Tetragonal Hg2Mg2S3Te from first principles

This crystal was derived from Pb2Cd2S3Te (P4mm; itself made from PbS by substitution) by replacing Pb by Hg, then replacing Cd by Mg.

Method
VASP relaxed the cell in r2SCAN, with PBE PAW potentials (Mg, S, Te, Hg), a 450 eV cutoff, Gaussian smearing of 0.1 eV. A copy was also relaxed with PBEsol (VASP) and the machine-learned potential PET-OMat-S.

Computing times, on virtual CPUs of a shared Intel Xeon server
Method | k-points | One run
r2SCAN (VASP) | 10×10×3 | 3.6 min on 2 CPUs
PBEsol (VASP) | 10×10×3 | 82 s on 1 CPU
r2SCAN-L (VASP) | 10×10×3 | 5.4 min on 1 CPU
HSE06 (VASP) | 10×10×4 | 17 min on 16 CPUs
PET-OMat-S | n/a | under 1 s on 1 CPU
One run is the wall time to compute the 8-atom cell from scratch, at fixed geometry with those k-points, plus any analysis of its bands, orbitals and charges, which differs between methods. HSE06 (VASP) takes its exact exchange from every second k-point along each axis.

A machine-learned potential finds that this structure, once disturbed, distorts and gains at least 18 meV per atom. The formation energy's elemental references include the S8 molecule. Optical values are for the mean permittivity over polarisations, from direct transitions, broadened by 0.1 eV or more, and lack excitons, local fields and phonons. They have a k-mesh of their own (16×16×6), which can leave them a few per cent off. Free electrons have Gaussian fillings of 0.2 eV here, and an assumed damping of 0.1 eV. In tests on known metals, the reflectance of orange or red light was typically 5 points off, but up to 30 in coloured ones such as copper and gold. In tests on known crystals, the index and extinction at 193 nm were typically 0.1 off, and at times 0.6. The density of states is a broadened average over interpolated bands, and can be 20% or more from the value at the Fermi level itself.

Structure
The crystal is tetragonal (P4mm). Its primitive cell in POSCAR format:
Hg2Mg2S3Te
1.0
3.7784 0 0
0 3.7784 0
0 0 12.7578
S Mg Te Hg
3 2 1 2
Direct
0.5 0.5 0.5492
0 0 0.7716
0.5 0.5 0.9848
0 0 0.9609
0.5 0.5 0.7472
0 0 0.2727
0.5 0.5 0.1929
0 0 0.5206

Properties
Property | r2SCAN | PBEsol | PET-OMat-S
Formation energy (eV/atom) | −0.748 | −0.663 | −0.608
Volume per atom (Å³) | 22.77 | 22.04 | 23.48
Reflectance at 589 nm (%) | 28.8 | 29.5 | n/a
Refractive index at 589 nm | 2.87 | 2.91 | n/a
Extinction coefficient at 193 nm | 1.62 | 1.86 | n/a
Bulk modulus (GPa) | n/a | n/a | 46
Density of states at E_F (states/eV per atom) | 0.16 | 0.18 | n/a

It has no band gap in r2SCAN. It has none in HSE06 either.

Stability
At 0 K, PET-OMat-S finds it unstable, with imaginary vibration in a supercell of 32 atoms (down to 168i cm⁻¹).